Relaxed structures: HfWN2

A uniaxial stress strained HfWN2 along [0001]. Positive strain is tensile. Indices refer to the conventional cell of the ordered crystal (P-6m2). The atoms and the rest of the lattice relaxed, so that the only stress is the imposed one.

HfWN2 (P-6m2), -1.2% uniaxial strain along [0001], relaxed in PBEsol (GPAW):
{"group": "P-6m2", "cell": {"a": 2.928, "c": 5.781}, "sites": [["Hf", "1f", "2/3", "1/3", 0.5], ["N", "2h", "1/3", "2/3", 0.2283], ["W", "1e", "2/3", "1/3", 0]]}

HfWN2 (P-6m2), +1.2% uniaxial strain along [0001], relaxed in PBEsol (GPAW):
{"group": "P-6m2", "cell": {"a": 2.913, "c": 5.922}, "sites": [["Hf", "1f", "2/3", "1/3", 0.5], ["N", "2h", "1/3", "2/3", 0.2253], ["W", "1e", "2/3", "1/3", 0]]}

HfWN2 (P-6m2), +2.4% uniaxial strain along [0001], relaxed in PBEsol (GPAW):
{"group": "P-6m2", "cell": {"a": 2.906, "c": 5.992}, "sites": [["Hf", "1f", "2/3", "1/3", 0.5], ["N", "2h", "1/3", "2/3", 0.2236], ["W", "1e", "2/3", "1/3", 0]]}

HfWN2 (P-6m2), +2.4% uniaxial strain along [0001], other dimensions held, relaxed in PBEsol (GPAW):
{"group": "P-6m2", "cell": {"a": 2.92, "c": 5.992}, "sites": [["Hf", "1f", "2/3", "1/3", 0.5], ["N", "2h", "1/3", "2/3", 0.2235], ["W", "1e", "2/3", "1/3", 0]]}
